Relaxed structures from a DFT study of interstitial Ta in HfO2 (Pca21)

They can include metastable forms and reference structures, such as a clean host or a free molecule. Learned potentials proposed many of the starting structures, and made any amorphous part.

A periodic cell (Hf32O64Ta, charge +4, atomic moments summing to 0.8 μB), relaxed in r2SCAN:
97
Lattice="10.4923 0 0 5.2462 -10.0601 0 5.2462 0 -10.1175" pbc="T T T"
Hf 18.605 -6.246 -10.108
Hf 16.268 -3.88 -10.089
Hf 10.544 -3.795 -10.055
Ta 13.528 -3.782 -10.045
Hf 13.155 -6.584 -9.809
O 14.809 -5.076 -9.044
O 19.752 -9.924 -8.852
O 14.489 -9.85 -8.856
O 17.396 -5.136 -8.818
O 9.468 -4.947 -8.816
O 12.297 -4.876 -8.836
O 11.873 -0.156 -8.847
O 6.604 -0.13 -8.841
O 11.424 -7.605 -8.571
O 13.734 -2.398 -8.557
O 16.49 -7.845 -8.36
O 8.562 -2.192 -8.39
O 8.658 -7.312 -8.333
O 5.987 -2.833 -8.307
O 11.171 -2.799 -8.253
O 13.906 -7.323 -8.143
Hf 18.146 -8.893 -7.553
Hf 5.055 -1.19 -7.614
Hf 10.257 -1.16 -7.585
Hf 12.909 -8.969 -7.525
Hf 10.27 -6.282 -7.472
Hf 15.619 -6.25 -7.541
Hf 7.745 -3.787 -7.47
Hf 12.875 -3.637 -7.132
O 14.243 -4.941 -6.383
O 9.05 -9.923 -6.324
O 14.259 -9.897 -6.3
O 6.393 -5.207 -6.309
O 11.609 -5.139 -6.32
O 8.992 -4.926 -6.292
O 6.369 -0.235 -6.326
O 11.646 -0.217 -6.314
O 14.684 -2.382 -6.069
O 9.613 -2.265 -5.874
O 12.278 -7.882 -5.84
O 17.574 -7.92 -5.806
O 9.688 -7.278 -5.788
O 14.985 -7.223 -5.725
O 7.011 -2.844 -5.748
O 12.193 -2.78 -5.513
Hf 13.213 -6.251 -5.063
Hf 5.288 -3.891 -5.117
Hf 10.601 -8.924 -5.023
Hf 15.833 -8.91 -5.03
Hf 7.947 -6.276 -5.043
Hf 10.496 -3.875 -4.973
Hf 7.983 -1.184 -5.031
Hf 13.228 -1.103 -4.988
O 9.23 -9.899 -3.795
O 14.466 -9.906 -3.788
O 6.507 -5.288 -3.815
O 11.798 -5.258 -3.809
O 9.133 -4.903 -3.812
O 14.425 -4.849 -3.837
O 6.603 -0.188 -3.794
O 11.824 -0.225 -3.771
O 5.871 -2.854 -3.364
O 5.914 -7.906 -3.261
O 11.16 -7.878 -3.252
O 8.547 -7.245 -3.274
O 13.798 -7.193 -3.263
O 3.325 -2.188 -3.286
O 8.564 -2.216 -3.316
O 11.107 -2.931 -3.149
Hf 7.564 -3.879 -2.781
Hf 7.653 -8.91 -2.558
Hf 12.885 -8.858 -2.556
Hf 5.006 -6.228 -2.558
Hf 12.926 -3.892 -2.597
Hf 10.259 -6.215 -2.509
Hf 5.042 -1.186 -2.507
Hf 10.286 -1.214 -2.521
O 9.173 -4.615 -1.415
O 9.048 -9.859 -1.285
O 14.33 -9.819 -1.298
O 11.788 -5.304 -1.262
O 3.88 -4.813 -1.268
O 6.417 -0.105 -1.284
O 1.151 -0.25 -1.248
O 6.642 -5.033 -1.135
O 7.075 -2.605 -0.937
O 7.107 -7.982 -0.811
O 4.569 -7.194 -0.777
O 1.999 -2.817 -0.812
O 12.408 -7.895 -0.712
O 9.662 -7.18 -0.71
O 4.537 -2.118 -0.703
O 9.681 -2.236 -0.612
Hf 7.971 -0.901 -0.057
Hf 5.396 -8.904 -0.042
Hf 10.631 -8.837 -0.008
Hf 2.78 -1.113 -0.014

A periodic cell (Hf32O64Ta, charge +5), relaxed in HSE06:
97
Lattice="10.4923 0 0 5.2462 -10.0601 0 5.2462 0 -10.1175" pbc="T T T"
Hf 10.667 -8.856 -10.069
Hf 13.125 -5.924 -10.096
Ta 14.016 -8.737 -9.967
Hf 7.892 -1.499 -10.016
Hf 13.522 -1.287 -10.015
Hf 16.853 -8.826 -9.853
O 15.187 -9.899 -9.021
O 12.598 -9.747 -9.026
O 15.17 -0.213 -8.926
O 11.857 -5.125 -8.794
O 17.155 -5.143 -8.816
O 14.513 -4.909 -8.849
O 9.292 -4.768 -8.817
O 17.925 -9.978 -8.713
O 13.838 -7.341 -8.551
O 6.235 -2.61 -8.634
O 8.635 -7.255 -8.474
O 11.332 -2.69 -8.429
O 11.242 -7.803 -8.257
O 14.012 -2.357 -8.302
O 8.681 -2.166 -8.287
O 16.605 -7.764 -8.119
Hf 10.257 -6.192 -7.577
Hf 7.708 -3.845 -7.553
Hf 15.573 -6.149 -7.546
Hf 12.904 -3.83 -7.51
Hf 5.156 -1.395 -7.383
Hf 10.388 -1.257 -7.431
Hf 12.891 -8.608 -7.161
Hf 18.362 -8.601 -7.148
O 14.255 -9.949 -6.381
O 6.416 -0.063 -6.365
O 9.065 -10.012 -6.278
O 6.4 -5.185 -6.279
O 11.629 -5.206 -6.29
O 9.01 -4.874 -6.27
O 14.292 -4.871 -6.302
O 11.653 -0.054 -6.326
O 14.642 -7.399 -6.071
O 9.438 -7.416 -5.99
O 6.896 -2.701 -5.99
O 12.213 -2.767 -5.888
O 9.636 -2.248 -5.803
O 4.363 -2.296 -5.712
O 12.101 -7.732 -5.591
O 6.938 -7.773 -5.543
Hf 15.744 -8.884 -5.071
Hf 7.948 -1.197 -5.076
Hf 10.512 -8.935 -4.982
Hf 13.226 -6.137 -4.987
Hf 5.355 -3.87 -4.966
Hf 10.574 -3.875 -5.012
Hf 13.19 -1.226 -5.017
Hf 7.984 -6.14 -4.923
O 11.742 -0.223 -3.852
O 14.402 -9.885 -3.828
O 11.812 -5.252 -3.768
O 14.453 -4.854 -3.788
O 6.529 -0.239 -3.827
O 9.138 -9.882 -3.748
O 6.605 -5.186 -3.732
O 9.248 -4.876 -3.743
O 13.84 -7.241 -3.349
O 11.183 -2.835 -3.326
O 3.298 -2.19 -3.263
O 8.531 -2.195 -3.347
O 11.13 -7.955 -3.219
O 5.843 -7.903 -3.227
O 8.567 -7.241 -3.232
O 5.926 -2.839 -3.221
Hf 7.527 -8.934 -2.691
Hf 12.926 -8.935 -2.606
Hf 12.891 -3.865 -2.585
Hf 10.341 -6.269 -2.509
Hf 5.028 -6.204 -2.492
Hf 7.692 -3.799 -2.491
Hf 5.024 -1.171 -2.479
Hf 10.266 -1.165 -2.546
O 8.786 -9.996 -1.282
O 9.079 -4.939 -1.255
O 3.839 -4.768 -1.285
O 1.086 -0.128 -1.276
O 14.272 -9.864 -1.225
O 11.674 -5.263 -1.241
O 6.425 -5.156 -1.239
O 6.445 -0.161 -1.224
O 12.624 -7.685 -0.942
O 12.317 -2.944 -0.87
O 9.768 -2.306 -0.878
O 7.276 -7.798 -0.768
O 4.637 -7.115 -0.691
O 7.184 -2.846 -0.71
O 4.434 -2.159 -0.72
O 9.961 -7.493 -0.644
Hf 13.367 -6.05 -0.01
Hf 10.652 -3.913 -0.028
Hf 5.412 -3.753 0

A periodic cell (Hf32O64Ta, charge +4, net moment 1 μB), relaxed in HSE06:
97
Lattice="10.4923 0 0 5.2462 -10.0601 0 5.2462 0 -10.1175" pbc="T T T"
Hf 10.677 -8.85 -10.075
Hf 7.974 -1.492 -9.966
Hf 13.485 -1.241 -10.043
Hf 16.666 -8.848 -9.88
Ta 14.003 -8.718 -9.946
O 15.118 -10.045 -8.968
O 12.575 -9.785 -9.004
O 14.525 -4.886 -8.857
O 15.112 -0.163 -8.914
O 11.891 -5.171 -8.827
O 17.149 -5.161 -8.83
O 9.294 -4.791 -8.834
O 17.842 -9.974 -8.746
O 6.213 -2.626 -8.588
O 13.828 -7.342 -8.513
O 8.634 -7.239 -8.46
O 11.31 -2.75 -8.407
O 13.97 -2.325 -8.303
O 11.233 -7.832 -8.236
O 8.68 -2.232 -8.248
O 16.581 -7.782 -8.137
Hf 10.274 -6.196 -7.593
Hf 15.564 -6.159 -7.567
Hf 7.7 -3.886 -7.55
Hf 12.91 -3.851 -7.54
Hf 5.123 -1.372 -7.409
Hf 10.388 -1.273 -7.435
Hf 12.885 -8.634 -7.154
Hf 18.351 -8.627 -7.21
O 14.254 -9.956 -6.361
O 6.406 -0.084 -6.353
O 9.052 -10.002 -6.278
O 6.4 -5.209 -6.294
O 11.644 -5.224 -6.301
O 9.028 -4.88 -6.283
O 14.302 -4.872 -6.31
O 11.658 -0.084 -6.322
O 9.465 -7.409 -5.987
O 14.666 -7.392 -6.049
O 12.248 -2.8 -5.874
O 6.946 -2.75 -5.941
O 9.66 -2.237 -5.755
O 4.388 -2.28 -5.716
O 6.957 -7.794 -5.581
O 12.129 -7.757 -5.563
Hf 15.759 -8.896 -5.079
Hf 7.954 -1.202 -5.059
Hf 10.507 -8.928 -4.977
Hf 13.232 -6.133 -4.988
Hf 5.362 -3.877 -4.986
Hf 10.592 -3.881 -5.012
Hf 13.192 -1.23 -5.023
Hf 7.991 -6.154 -4.948
O 14.41 -9.87 -3.821
O 6.605 -5.187 -3.756
O 11.825 -5.239 -3.773
O 9.24 -4.87 -3.762
O 14.461 -4.85 -3.791
O 6.534 -0.228 -3.818
O 11.756 -0.221 -3.848
O 9.141 -9.882 -3.749
O 5.851 -7.897 -3.255
O 8.562 -7.232 -3.253
O 13.829 -7.22 -3.321
O 11.181 -2.838 -3.305
O 3.301 -2.184 -3.26
O 8.53 -2.165 -3.308
O 11.112 -7.951 -3.197
O 5.918 -2.836 -3.234
Hf 7.538 -8.925 -2.68
Hf 12.925 -8.922 -2.588
Hf 12.899 -3.86 -2.571
Hf 10.322 -6.252 -2.494
Hf 5.037 -6.205 -2.5
Hf 7.68 -3.789 -2.515
Hf 5.029 -1.17 -2.483
Hf 10.278 -1.149 -2.536
O 8.827 -9.969 -1.28
O 6.453 -5.166 -1.264
O 11.69 -5.23 -1.255
O 3.848 -4.784 -1.286
O 9.098 -4.815 -1.284
O 1.103 -0.104 -1.285
O 14.291 -9.841 -1.235
O 6.479 -0.2 -1.227
O 12.571 -7.715 -0.912
O 7.253 -7.778 -0.795
O 12.355 -2.914 -0.842
O 9.796 -2.242 -0.837
O 9.824 -7.242 -0.651
O 4.625 -7.125 -0.701
O 7.189 -2.85 -0.709
O 4.471 -2.174 -0.723
Hf 13.352 -6.085 -0.02
Hf 7.965 -5.932 -0.048
Hf 10.67 -3.876 -0.034
Hf 5.432 -3.791 -0.005

A periodic cell (Hf32O64Ta, charge +3, net moment 2 μB), relaxed in HSE06:
97
Lattice="10.4923 0 0 5.2462 -10.0601 0 5.2462 0 -10.1175" pbc="T T T"
Hf 10.592 -8.866 -10.091
Hf 8.064 -1.387 -10.057
Hf 13.372 -1.224 -10.102
Hf 16.361 -8.885 -10.042
Ta 13.716 -8.637 -9.811
O 12.283 -9.966 -8.953
O 14.888 -10.046 -8.967
O 14.526 -4.823 -8.863
O 19.987 -9.96 -8.793
O 11.897 -5.179 -8.844
O 17.148 -5.182 -8.843
O 9.284 -4.814 -8.849
O 12.204 -0.092 -8.813
O 8.61 -7.212 -8.372
O 13.798 -7.24 -8.38
O 11.243 -2.822 -8.351
O 6.057 -2.738 -8.419
O 11.198 -7.845 -8.261
O 16.536 -7.844 -8.265
O 8.623 -2.216 -8.293
O 13.861 -2.222 -8.291
Hf 10.294 -6.186 -7.577
Hf 15.59 -6.182 -7.593
Hf 7.701 -3.872 -7.563
Hf 18.298 -8.822 -7.459
Hf 12.926 -3.847 -7.546
Hf 5.041 -1.275 -7.477
Hf 10.379 -1.231 -7.514
Hf 12.798 -8.774 -7.227
O 14.277 -9.917 -6.352
O 6.441 -5.234 -6.32
O 11.696 -5.233 -6.312
O 9.06 -4.849 -6.307
O 14.339 -4.846 -6.336
O 11.679 -0.166 -6.321
O 6.371 -0.147 -6.304
O 9.042 -9.929 -6.244
O 14.901 -7.271 -5.906
O 9.691 -7.256 -5.836
O 12.346 -2.865 -5.797
O 7.091 -2.837 -5.82
O 4.472 -2.225 -5.753
O 9.741 -2.2 -5.763
O 7.112 -7.886 -5.717
O 12.277 -7.837 -5.544
Hf 15.845 -8.888 -5.096
Hf 10.54 -8.885 -4.954
Hf 8.018 -6.198 -5.026
Hf 13.283 -6.147 -5.024
Hf 5.399 -3.882 -5.039
Hf 10.622 -3.881 -5.032
Hf 8.007 -1.202 -5.041
Hf 13.227 -1.223 -5.027
O 14.483 -9.863 -3.811
O 6.625 -5.208 -3.792
O 11.853 -5.249 -3.781
O 9.247 -4.864 -3.786
O 14.492 -4.84 -3.801
O 6.597 -0.207 -3.804
O 11.824 -0.221 -3.828
O 9.191 -9.893 -3.744
O 5.915 -7.882 -3.302
O 8.578 -7.226 -3.26
O 13.834 -7.194 -3.274
O 11.185 -2.86 -3.262
O 5.944 -2.841 -3.26
O 8.564 -2.15 -3.26
O 3.316 -2.187 -3.244
O 11.135 -7.949 -3.142
Hf 7.604 -8.917 -2.665
Hf 12.966 -8.904 -2.589
Hf 12.921 -3.878 -2.56
Hf 7.682 -3.814 -2.566
Hf 5.061 -6.206 -2.525
Hf 10.318 -6.226 -2.512
Hf 5.065 -1.179 -2.519
Hf 10.319 -1.156 -2.527
O 8.954 -9.865 -1.252
O 6.468 -5.165 -1.287
O 11.702 -5.246 -1.253
O 3.851 -4.809 -1.28
O 9.135 -4.762 -1.307
O 6.523 -0.247 -1.265
O 1.154 -0.092 -1.282
O 14.317 -9.841 -1.241
O 12.536 -7.806 -0.822
O 7.133 -7.724 -0.81
O 12.401 -2.906 -0.783
O 4.586 -7.149 -0.716
O 7.207 -2.889 -0.704
O 4.551 -2.173 -0.749
O 9.833 -2.158 -0.738
O 9.731 -7.223 -0.621
Hf 8.014 -5.883 -0.057
Hf 13.326 -6.132 -0.005
Hf 5.42 -3.831 -0.003
Hf 10.691 -3.846 -0.017

A periodic cell (Hf32O64Ta, charge +2, net moment 1 μB), relaxed in HSE06:
97
Lattice="10.4923 0 0 5.2462 -10.0601 0 5.2462 0 -10.1175" pbc="T T T"
Hf 16.122 -8.917 -10.097
Hf 10.494 -8.822 -10.072
Hf 10.657 -3.83 -10.085
Hf 15.926 -3.839 -10.106
Hf 13.327 -1.206 -10.089
Ta 13.306 -8.702 -9.956
Hf 8.102 -1.326 -10.029
O 14.661 -9.929 -8.852
O 19.837 -9.902 -8.797
O 11.896 -5.175 -8.826
O 17.143 -5.198 -8.834
O 9.277 -4.848 -8.844
O 14.53 -4.831 -8.841
O 12.01 -0.164 -8.827
O 6.839 -0.06 -8.799
O 11.29 -7.811 -8.399
O 8.638 -7.251 -8.381
O 13.809 -7.296 -8.414
O 6.03 -2.792 -8.351
O 16.509 -7.86 -8.328
O 11.244 -2.831 -8.304
O 8.648 -2.243 -8.286
O 13.87 -2.187 -8.28
Hf 10.33 -6.196 -7.589
Hf 15.567 -6.219 -7.605
Hf 7.702 -3.884 -7.557
Hf 18.239 -8.868 -7.535
Hf 12.957 -3.839 -7.546
Hf 5.099 -1.192 -7.532
Hf 10.364 -1.205 -7.536
Hf 12.935 -8.85 -7.268
O 14.314 -9.956 -6.273
O 9.068 -9.898 -6.279
O 6.437 -5.247 -6.319
O 11.711 -5.227 -6.306
O 9.083 -4.853 -6.316
O 14.347 -4.861 -6.315
O 6.418 -0.154 -6.252
O 11.707 -0.196 -6.308
O 14.906 -7.309 -5.92
O 9.744 -7.239 -5.853
O 7.133 -7.885 -5.788
O 7.156 -2.868 -5.782
O 12.408 -2.879 -5.761
O 4.538 -2.195 -5.783
O 9.785 -2.199 -5.752
O 12.311 -7.832 -5.651
Hf 15.877 -8.904 -5.093
Hf 8.034 -6.197 -5.068
Hf 10.584 -8.87 -4.979
Hf 13.298 -6.16 -5.015
Hf 5.42 -3.872 -5.041
Hf 10.657 -3.872 -5.031
Hf 8.035 -1.23 -4.981
Hf 13.284 -1.212 -5.041
O 9.238 -9.895 -3.762
O 14.529 -9.869 -3.769
O 6.672 -5.208 -3.784
O 11.889 -5.237 -3.765
O 14.546 -4.856 -3.781
O 9.276 -4.849 -3.785
O 6.643 -0.183 -3.774
O 11.869 -0.224 -3.786
O 5.942 -7.853 -3.409
O 8.632 -7.227 -3.348
O 13.851 -7.204 -3.271
O 5.993 -2.815 -3.277
O 3.355 -2.198 -3.252
O 11.179 -7.908 -3.185
O 11.201 -2.852 -3.238
O 8.62 -2.147 -3.199
Hf 7.637 -8.847 -2.695
Hf 12.966 -8.885 -2.552
Hf 5.112 -6.218 -2.5
Hf 10.31 -6.211 -2.513
Hf 12.944 -3.863 -2.531
Hf 7.695 -3.829 -2.531
Hf 5.089 -1.173 -2.519
Hf 10.353 -1.156 -2.491
O 6.423 -5.086 -1.274
O 3.822 -4.819 -1.258
O 9.118 -4.804 -1.279
O 6.522 -0.236 -1.257
O 6.556 -10.027 -1.169
O 14.335 -9.857 -1.241
O 9.096 -9.836 -1.232
O 11.68 -5.244 -1.234
O 6.966 -7.535 -1.085
O 12.427 -7.852 -0.766
O 4.478 -7.167 -0.751
O 1.901 -2.869 -0.764
O 9.616 -7.319 -0.686
O 7.212 -2.863 -0.688
O 4.572 -2.176 -0.74
O 9.853 -2.122 -0.691
Hf 13.277 -6.157 -0.001
Hf 7.995 -5.996 -0.018

A periodic cell (Hf32O64Ta, charge +1), relaxed in HSE06:
97
Lattice="10.4923 0 0 5.2462 -10.0601 0 5.2462 0 -10.1175" pbc="T T T"
Hf 16.027 -8.926 -10.089
Hf 10.525 -8.813 -10.079
Hf 10.648 -3.834 -10.073
Hf 15.916 -3.835 -10.108
Hf 13.318 -1.186 -10.092
Ta 13.251 -8.719 -9.969
Hf 8.098 -1.34 -10.023
O 14.602 -9.942 -8.803
O 19.812 -9.885 -8.803
O 11.893 -5.18 -8.827
O 17.127 -5.206 -8.831
O 9.271 -4.859 -8.842
O 14.519 -4.815 -8.845
O 11.969 -0.182 -8.825
O 6.786 -0.109 -8.8
O 11.312 -7.818 -8.4
O 13.839 -7.271 -8.437
O 8.629 -7.244 -8.364
O 16.492 -7.869 -8.33
O 6.024 -2.804 -8.341
O 11.239 -2.842 -8.288
O 8.652 -2.264 -8.281
O 13.864 -2.174 -8.278
Hf 18.227 -8.878 -7.555
Hf 10.337 -6.203 -7.589
Hf 15.556 -6.22 -7.609
Hf 7.696 -3.895 -7.552
Hf 5.103 -1.175 -7.552
Hf 12.961 -3.835 -7.546
Hf 10.362 -1.207 -7.525
Hf 12.966 -8.892 -7.325
O 14.336 -9.956 -6.25
O 9.081 -9.887 -6.286
O 6.437 -5.24 -6.316
O 11.715 -5.221 -6.308
O 9.089 -4.855 -6.318
O 14.344 -4.861 -6.313
O 6.438 -0.166 -6.256
O 11.722 -0.201 -6.303
O 14.936 -7.299 -5.909
O 7.146 -7.881 -5.809
O 9.764 -7.23 -5.849
O 7.173 -2.872 -5.772
O 12.422 -2.869 -5.756
O 4.552 -2.189 -5.786
O 12.34 -7.838 -5.689
O 9.796 -2.2 -5.741
Hf 15.899 -8.903 -5.085
Hf 8.036 -6.199 -5.073
Hf 10.614 -8.866 -4.996
Hf 13.307 -6.18 -5.018
Hf 5.423 -3.869 -5.034
Hf 10.672 -3.871 -5.027
Hf 8.045 -1.223 -4.973
Hf 13.301 -1.196 -5.034
O 9.267 -9.885 -3.761
O 14.547 -9.868 -3.761
O 6.69 -5.202 -3.781
O 11.909 -5.229 -3.771
O 14.568 -4.868 -3.774
O 9.287 -4.84 -3.787
O 6.66 -0.174 -3.768
O 11.894 -0.211 -3.774
O 5.956 -7.85 -3.418
O 8.638 -7.218 -3.367
O 13.857 -7.21 -3.268
O 6 -2.804 -3.28
O 3.367 -2.203 -3.257
O 11.194 -7.891 -3.214
O 11.21 -2.848 -3.234
O 8.628 -2.141 -3.192
Hf 7.662 -8.822 -2.637
Hf 12.962 -8.878 -2.529
Hf 5.128 -6.242 -2.474
Hf 10.302 -6.213 -2.518
Hf 12.956 -3.868 -2.533
Hf 7.696 -3.816 -2.529
Hf 5.092 -1.163 -2.509
Hf 10.371 -1.143 -2.486
O 6.412 -5.056 -1.276
O 3.809 -4.83 -1.251
O 9.111 -4.789 -1.28
O 6.513 -0.226 -1.251
O 6.567 -10.041 -1.178
O 9.119 -9.895 -1.206
O 14.337 -9.862 -1.247
O 11.669 -5.24 -1.238
O 6.884 -7.484 -1.104
O 12.37 -7.851 -0.762
O 9.573 -7.308 -0.77
O 4.423 -7.178 -0.753
O 1.899 -2.878 -0.763
O 7.209 -2.849 -0.681
O 4.566 -2.201 -0.743
O 9.854 -2.114 -0.683
Hf 13.252 -6.173 -0.002
Hf 7.986 -5.999 -0.03

A periodic cell (Hf32O64Ta, net moment 1 μB), relaxed in HSE06:
97
Lattice="10.4923 0 0 5.2462 -10.0601 0 5.2462 0 -10.1175" pbc="T T T"
Hf 16.12 -8.913 -10.067
Hf 10.674 -8.832 -10.069
Hf 18.522 -6.173 -10.114
Hf 10.645 -3.835 -10.087
Hf 8.087 -1.32 -10.066
Hf 13.345 -1.176 -10.11
Ta 13.494 -8.639 -9.935
O 14.723 -10.004 -8.872
O 6.873 -0.056 -8.859
O 19.877 -9.889 -8.829
O 11.864 -5.2 -8.82
O 17.118 -5.203 -8.839
O 9.257 -4.827 -8.841
O 14.515 -4.792 -8.843
O 12.054 -0.169 -8.818
O 6.018 -2.788 -8.364
O 16.486 -7.868 -8.3
O 8.569 -7.184 -8.316
O 13.793 -7.209 -8.347
O 11.237 -2.843 -8.309
O 8.632 -2.244 -8.29
O 13.858 -2.172 -8.277
O 11.158 -7.865 -8.228
Hf 10.302 -6.18 -7.564
Hf 15.551 -6.203 -7.601
Hf 7.688 -3.879 -7.568
Hf 12.948 -3.839 -7.556
Hf 5.09 -1.189 -7.55
Hf 18.253 -8.864 -7.549
Hf 10.368 -1.209 -7.538
Hf 12.886 -8.848 -7.336
O 9.076 -9.885 -6.297
O 14.32 -9.925 -6.303
O 6.432 -5.23 -6.311
O 11.707 -5.217 -6.3
O 9.066 -4.836 -6.304
O 14.334 -4.845 -6.312
O 6.412 -0.169 -6.269
O 11.718 -0.192 -6.321
O 14.962 -7.257 -5.866
O 7.149 -7.887 -5.791
O 9.754 -7.204 -5.795
O 7.149 -2.857 -5.788
O 12.399 -2.861 -5.775
O 4.535 -2.195 -5.795
O 9.783 -2.189 -5.746
O 12.344 -7.844 -5.615
Hf 15.893 -8.899 -5.099
Hf 10.604 -8.863 -4.989
Hf 8.027 -6.205 -5.049
Hf 13.309 -6.177 -5.01
Hf 5.414 -3.867 -5.031
Hf 10.657 -3.869 -5.023
Hf 8.031 -1.2 -5.014
Hf 13.286 -1.192 -5.048
O 9.26 -9.9 -3.791
O 14.52 -9.865 -3.795
O 6.677 -5.21 -3.771
O 11.902 -5.231 -3.773
O 14.561 -4.871 -3.772
O 9.275 -4.849 -3.783
O 6.644 -0.188 -3.782
O 11.873 -0.225 -3.811
O 5.923 -7.876 -3.395
O 8.619 -7.238 -3.332
O 5.976 -2.825 -3.275
O 3.349 -2.214 -3.282
O 11.178 -7.916 -3.183
O 13.847 -7.197 -3.232
O 11.197 -2.864 -3.239
O 8.585 -2.149 -3.231
Hf 7.642 -8.869 -2.601
Hf 12.968 -8.893 -2.54
Hf 5.125 -6.253 -2.466
Hf 10.295 -6.225 -2.507
Hf 12.951 -3.876 -2.534
Hf 7.692 -3.817 -2.522
Hf 5.075 -1.166 -2.522
Hf 10.347 -1.146 -2.518
O 9.05 -9.939 -1.281
O 14.346 -9.847 -1.257
O 6.414 -5.074 -1.271
O 3.816 -4.84 -1.257
O 9.114 -4.79 -1.285
O 6.519 -0.239 -1.265
O 1.198 -0.118 -1.262
O 11.684 -5.245 -1.248
O 6.966 -7.535 -1.108
O 12.457 -7.848 -0.77
O 12.395 -2.892 -0.767
O 4.56 -2.214 -0.765
O 9.686 -7.256 -0.724
O 4.514 -7.161 -0.674
O 7.205 -2.85 -0.683
O 9.829 -2.147 -0.715
Hf 7.979 -6.012 -0.012
Hf 10.669 -3.847 -0.012

A periodic cell (Hf32O64Ta, charge -1), relaxed in HSE06:
97
Lattice="10.4923 0 0 5.2462 -10.0601 0 5.2462 0 -10.1175" pbc="T T T"
Hf 18.554 -6.162 -10.11
Hf 13.203 -6.067 -10.08
Hf 10.644 -3.832 -10.099
Hf 8.049 -1.334 -10.087
Hf 16.193 -8.834 -10.004
Hf 10.919 -8.739 -9.986
Ta 13.569 -8.649 -9.927
O 9.586 -0.033 -9
O 19.959 -9.908 -8.89
O 11.833 -5.236 -8.786
O 17.113 -5.203 -8.839
O 9.246 -4.793 -8.838
O 14.505 -4.783 -8.833
O 6.94 -0.069 -8.827
O 12.135 -0.119 -8.819
O 6.021 -2.782 -8.395
O 13.878 -7.201 -8.293
O 8.552 -7.129 -8.284
O 11.256 -2.842 -8.332
O 8.631 -2.233 -8.282
O 13.864 -2.168 -8.271
O 16.513 -7.858 -8.228
O 11.019 -7.939 -7.942
Hf 15.567 -6.165 -7.578
Hf 7.682 -3.863 -7.576
Hf 12.952 -3.842 -7.559
Hf 5.098 -1.181 -7.571
Hf 10.378 -1.21 -7.56
Hf 18.312 -8.846 -7.544
Hf 10.275 -6.14 -7.516
Hf 12.818 -8.768 -7.356
O 14.323 -9.898 -6.399
O 11.736 -0.192 -6.353
O 9.098 -9.883 -6.314
O 6.444 -5.213 -6.291
O 11.711 -5.208 -6.277
O 9.062 -4.816 -6.297
O 14.336 -4.829 -6.303
O 6.418 -0.179 -6.266
O 7.177 -7.906 -5.767
O 14.99 -7.214 -5.827
O 12.386 -2.859 -5.787
O 7.133 -2.845 -5.803
O 4.528 -2.195 -5.803
O 9.782 -2.171 -5.76
O 9.759 -7.155 -5.722
O 12.389 -7.867 -5.508
Hf 15.881 -8.904 -5.147
Hf 8.02 -1.166 -5.07
Hf 13.283 -1.193 -5.073
Hf 10.608 -8.856 -4.997
Hf 8.018 -6.202 -5.025
Hf 13.321 -6.17 -4.982
Hf 5.41 -3.851 -5.014
Hf 10.646 -3.854 -5.008
O 14.487 -9.853 -3.867
O 11.836 -0.246 -3.855
O 9.25 -9.906 -3.823
O 11.898 -5.226 -3.769
O 9.267 -4.854 -3.783
O 14.564 -4.876 -3.764
O 6.623 -0.212 -3.783
O 6.674 -5.21 -3.746
O 16.376 -7.898 -3.418
O 8.609 -7.255 -3.331
O 5.953 -2.838 -3.257
O 3.331 -2.225 -3.315
O 8.558 -2.172 -3.296
O 11.148 -7.934 -3.161
O 13.841 -7.177 -3.176
O 11.184 -2.874 -3.237
Hf 7.607 -8.911 -2.653
Hf 12.945 -8.901 -2.562
Hf 10.279 -6.23 -2.51
Hf 12.947 -3.881 -2.534
Hf 7.699 -3.817 -2.504
Hf 5.056 -1.165 -2.526
Hf 10.293 -1.14 -2.543
Hf 5.143 -6.271 -2.45
O 8.878 -10.021 -1.368
O 14.226 -9.947 -1.361
O 11.688 -5.261 -1.252
O 3.823 -4.848 -1.262
O 9.105 -4.822 -1.288
O 1.091 -0.163 -1.29
O 6.409 -0.189 -1.25
O 7.061 -7.557 -1.216
O 6.414 -5.079 -1.25
O 12.523 -7.84 -0.76
O 12.381 -2.923 -0.771
O 4.525 -2.236 -0.787
O 9.792 -2.2 -0.754
O 9.748 -7.244 -0.709
O 7.178 -2.824 -0.701
O 4.603 -7.131 -0.602
Hf 10.647 -3.873 -0.035
Hf 8.109 -1.157 -0.005
